Relaxed structures: Hf2Te

Biaxial strain was applied to Hf2Te in the (001) plane. Positive strain is tensile. The atoms and the rest of the lattice relaxed, so that the only stress is the imposed one.

Hf2Te (C2/m), relaxed in r2SCAN:
{"group": "C2/m", "cell": {"a": 15.243, "b": 3.752, "c": 10.098, "beta": 90.53}, "sites": [["Hf", "4i", 0.0879, 0, 0.4235], ["Hf", "4i", 0.0896, 0.5, 0.6569], ["Hf", "4i", 0.2208, 0, 0.1262], ["Hf", "4i", 0.2496, 0.5, 0.3836], ["Te", "4i", 0.0831, 0.5, 0.1993], ["Te", "4i", 0.134, 0, 0.8694]]}

Hf2Te (C2/m), relaxed in PBEsol:
{"group": "C2/m", "cell": {"a": 15.057, "b": 3.684, "c": 10.015, "beta": 90.35}, "sites": [["Hf", "4i", 0.0871, 0, 0.4217], ["Hf", "4i", 0.0906, 0.5, 0.6567], ["Hf", "4i", 0.2197, 0, 0.1276], ["Hf", "4i", 0.2475, 0.5, 0.3812], ["Te", "4i", 0.0798, 0.5, 0.1955], ["Te", "4i", 0.1327, 0, 0.8707]]}

Hf2Te (C2/m), relaxed in HSE06:
{"group": "C2/m", "cell": {"a": 15.291, "b": 3.73, "c": 10.133, "beta": 90.55}, "sites": [["Hf", "4i", 0.0881, 0.5, 0.6598], ["Hf", "4i", 0.0886, 0, 0.4246], ["Hf", "4i", 0.2218, 0, 0.1242], ["Hf", "4i", 0.2488, 0, 0.6165], ["Te", "4i", 0.0848, 0.5, 0.2002], ["Te", "4i", 0.1327, 0, 0.8711]]}

Hf2Te (C2/m), +1% biaxial strain in the (001) plane, relaxed in r2SCAN:
{"group": "C2/m", "cell": {"a": 15.394, "b": 3.789, "c": 10.025, "beta": 90.49}, "sites": [["Hf", "4i", 0.0879, 0, 0.4232], ["Hf", "4i", 0.0897, 0.5, 0.6571], ["Hf", "4i", 0.2214, 0, 0.1273], ["Hf", "4i", 0.2496, 0.5, 0.3842], ["Te", "4i", 0.0839, 0.5, 0.1991], ["Te", "4i", 0.135, 0, 0.8694]]}

Hf2Te (C2/m), +1% biaxial strain in the (001) plane, relaxed in PBEsol:
{"group": "C2/m", "cell": {"a": 15.208, "b": 3.721, "c": 9.94, "beta": 90.31}, "sites": [["Hf", "4i", 0.0875, 0, 0.4219], ["Hf", "4i", 0.0902, 0.5, 0.6574], ["Hf", "4i", 0.2204, 0, 0.1288], ["Hf", "4i", 0.248, 0.5, 0.3823], ["Te", "4i", 0.081, 0.5, 0.1953], ["Te", "4i", 0.1336, 0, 0.8709]]}

Hf2Te (C2/m), +1% biaxial strain in the (001) plane, relaxed in HSE06:
{"group": "C2/m", "cell": {"a": 15.443, "b": 3.767, "c": 10.062, "beta": 90.53}, "sites": [["Hf", "4i", 0.0883, 0.5, 0.6599], ["Hf", "4i", 0.0886, 0, 0.4242], ["Hf", "4i", 0.2223, 0, 0.1255], ["Hf", "4i", 0.2488, 0, 0.616], ["Te", "4i", 0.0855, 0.5, 0.1999], ["Te", "4i", 0.1339, 0, 0.8711]]}

Hf2Te (C2/m), +2% biaxial strain in the (001) plane, relaxed in r2SCAN:
{"group": "C2/m", "cell": {"a": 15.547, "b": 3.827, "c": 9.953, "beta": 90.45}, "sites": [["Hf", "4i", 0.0878, 0, 0.423], ["Hf", "4i", 0.09, 0.5, 0.6575], ["Hf", "4i", 0.222, 0, 0.1285], ["Hf", "4i", 0.2495, 0.5, 0.3847], ["Te", "4i", 0.0847, 0.5, 0.199], ["Te", "4i", 0.1361, 0, 0.8694]]}

Hf2Te (C2/m), +2% biaxial strain in the (001) plane, relaxed in PBEsol:
{"group": "C2/m", "cell": {"a": 15.358, "b": 3.758, "c": 9.872, "beta": 90.23}, "sites": [["Hf", "4i", 0.0876, 0, 0.4218], ["Hf", "4i", 0.0902, 0.5, 0.6577], ["Hf", "4i", 0.221, 0, 0.13], ["Hf", "4i", 0.2482, 0.5, 0.3831], ["Te", "4i", 0.082, 0.5, 0.1953], ["Te", "4i", 0.1346, 0, 0.8709]]}

Hf2Te (C2/m), +2% biaxial strain in the (001) plane, relaxed in HSE06:
{"group": "C2/m", "cell": {"a": 15.596, "b": 3.805, "c": 9.994, "beta": 90.49}, "sites": [["Hf", "4i", 0.0885, 0, 0.4238], ["Hf", "4i", 0.0885, 0.5, 0.6602], ["Hf", "4i", 0.2228, 0, 0.1266], ["Hf", "4i", 0.2488, 0, 0.6156], ["Te", "4i", 0.0863, 0.5, 0.1997], ["Te", "4i", 0.1351, 0, 0.8711]]}

Hf2Te (C2/m), +3% biaxial strain in the (001) plane, relaxed in r2SCAN:
{"group": "C2/m", "cell": {"a": 15.7, "b": 3.864, "c": 9.883, "beta": 90.43}, "sites": [["Hf", "4i", 0.0876, 0, 0.4226], ["Hf", "4i", 0.0903, 0.5, 0.6577], ["Hf", "4i", 0.2225, 0, 0.1298], ["Hf", "4i", 0.2492, 0.5, 0.3853], ["Te", "4i", 0.0854, 0.5, 0.1987], ["Te", "4i", 0.1373, 0, 0.8694]]}

Hf2Te (C2/m), +3% biaxial strain in the (001) plane, relaxed in PBEsol:
{"group": "C2/m", "cell": {"a": 15.509, "b": 3.795, "c": 9.801, "beta": 90.16}, "sites": [["Hf", "4i", 0.0875, 0, 0.4216], ["Hf", "4i", 0.0903, 0.5, 0.6579], ["Hf", "4i", 0.2215, 0, 0.1311], ["Hf", "4i", 0.248, 0.5, 0.384], ["Te", "4i", 0.083, 0.5, 0.1952], ["Te", "4i", 0.1358, 0, 0.8706]]}

Hf2Te (C2/m), +3% biaxial strain in the (001) plane, relaxed in HSE06:
{"group": "C2/m", "cell": {"a": 15.749, "b": 3.842, "c": 9.923, "beta": 90.41}, "sites": [["Hf", "4i", 0.0884, 0, 0.4235], ["Hf", "4i", 0.0889, 0.5, 0.6605], ["Hf", "4i", 0.2236, 0, 0.1274], ["Hf", "4i", 0.2489, 0, 0.6152], ["Te", "4i", 0.0873, 0.5, 0.1995], ["Te", "4i", 0.1361, 0, 0.8711]]}

Hf2Te (C2/m), +3% biaxial strain in the (001) plane, other dimensions held, relaxed in r2SCAN:
{"group": "C2/m", "cell": {"a": 15.7, "b": 3.864, "c": 10.097, "beta": 90.54}, "sites": [["Hf", "4i", 0.0884, 0, 0.425], ["Hf", "4i", 0.0906, 0.5, 0.6575], ["Hf", "4i", 0.222, 0, 0.1278], ["Hf", "4i", 0.2498, 0, 0.6143], ["Te", "4i", 0.0866, 0.5, 0.2032], ["Te", "4i", 0.1377, 0, 0.8684]]}

Hf2Te (C2/m), +3% biaxial strain in the (001) plane, other dimensions held, relaxed in PBEsol:
{"group": "C2/m", "cell": {"a": 15.51, "b": 3.795, "c": 10.014, "beta": 90.37}, "sites": [["Hf", "4i", 0.0882, 0, 0.4241], ["Hf", "4i", 0.0907, 0.5, 0.658], ["Hf", "4i", 0.2207, 0, 0.1298], ["Hf", "4i", 0.2487, 0.5, 0.384], ["Te", "4i", 0.0837, 0.5, 0.1999], ["Te", "4i", 0.1365, 0, 0.8697]]}

Hf2Te (C2/m), +3% biaxial strain in the (001) plane, other dimensions held, relaxed in HSE06:
{"group": "C2/m", "cell": {"a": 15.75, "b": 3.842, "c": 10.133, "beta": 90.55}, "sites": [["Hf", "4i", 0.089, 0, 0.4257], ["Hf", "4i", 0.0893, 0.5, 0.66], ["Hf", "4i", 0.2228, 0, 0.1255], ["Hf", "4i", 0.2484, 0, 0.6146], ["Te", "4i", 0.0882, 0.5, 0.2037], ["Te", "4i", 0.1366, 0, 0.8697]]}
